Relaxed structures: CdMn3Te4

In CdMn3Te4, every Cd atom was replaced by Ca, Co, Zn or Hg. Each began in the structure of CdMn3Te4, and the atoms and the lattice relaxed within its symmetry.

CdMn3Te4 (P-3m1), spin-polarized, not the ground state, relaxed in PBE (GPAW):
{"group": "P-3m1", "cell": {"a": 4.231, "c": 12.643}, "sites": [["Cd", "1a", 0, 0, 0], ["Mn", "1b", 0, 0, 0.5], ["Mn", "2c", 0, 0, 0.2667], ["Te", "2d", "1/3", "2/3", 0.1472], ["Te", "2d", "1/3", "2/3", 0.6141]]}

ZnMn3Te4 (P-3m1), held on the lattice of CdMn3Te4, spin-polarized, relaxed in PBE (GPAW):
{"group": "P-3m1", "cell": {"a": 4.23, "c": 12.647}, "sites": [["Mn", "1b", 0, 0, 0.5], ["Mn", "2c", 0, 0, 0.2562], ["Te", "2d", "1/3", "2/3", 0.1318], ["Te", "2d", "1/3", "2/3", 0.6199], ["Zn", "1a", 0, 0, 0]]}
